Monoclinic Mo2Rh2Pt5 from first principles

The starting structure is a calculated one from the Alexandria database (agm005567948).

How was it computed?
r2SCAN: meta-GGA DFT (our DFT code), gave the structure
HSE06: hybrid DFT (our DFT code), at the r2SCAN geometry
PBEsol: plane-wave DFT (our DFT code), relaxed for itself
PET-MAD-S 1.6: machine-learned potential, relaxed for itself

Computing times, on virtual CPUs of a shared AMD EPYC server
Method | k-points | One run
r2SCAN (our DFT code) | 9×9×4 | 82 s on 1 CPU
r2SCAN (VASP) | 9×9×4 | not given
PBEsol (our DFT code) | 9×9×4 | 61 s on 1 CPU
TASK (VASP) | 9×9×4 | not given
r2SCAN (our DFT code, second run) | 9×9×4 | 77 s on 1 CPU
HSE06 (our DFT code) | 9×9×4 | 71 s on 8 CPUs
HSE12s (our DFT code) | 9×9×4 | 75 s on 8 CPUs
PET-MAD-S 1.6 | n/a | under 1 s on 1 CPU
One run is the wall time to compute the 9-atom cell from scratch, at fixed geometry with those k-points, plus any analysis of its bands, orbitals and charges, which differs between methods.

HSE06 tends to make a metal's bands too wide and its moments too large, so a GGA is often nearer to measurement. The density of states is a broadened average over interpolated bands, and can be 20% or more from the value at the Fermi level itself.

Where are the atoms?
{"space_group": "C2/m (No. 12)", "abc_angstrom": [8.738, 3.91, 8.246], "angles": [90, 108.43, 90], "sites": [["Mo", "4i", 0.0014, 0, 0.6657], ["Rh", "4i", 0.666, 0, 0.2236], ["Pt", "2a", 0, 0, 0], ["Pt", "4i", 0.3359, 0, 0.4431], ["Pt", "4i", 0.3398, 0, 0.1163]]}

What does the calculation predict?
Formation energy (eV/atom): r2SCAN gives −0.277, PBEsol gives −0.281, PET-MAD-S 1.6 gives −0.281
Volume per atom (Å³): r2SCAN gives 14.85, PBEsol gives 14.61, PET-MAD-S 1.6 gives 14.90
Bulk modulus (GPa): PBEsol gives 298, PET-MAD-S 1.6 gives 245
Density of states at E_F (states/eV per atom): r2SCAN gives 0.83, HSE06 gives 0.62, PBEsol gives 0.87
Shear modulus (GPa): PBEsol gives 139, PET-MAD-S 1.6 gives 112
Debye temperature from elasticity (K): PBEsol gives 385, PET-MAD-S 1.6 gives 346

It has no band gap in r2SCAN, and the states at the Fermi level are mainly Pt d, Rh d and Mo d. It has none in HSE06 or HSE12s either.

What is known of its stability?
At 0 K, PBEsol finds no imaginary vibration at the zone centre.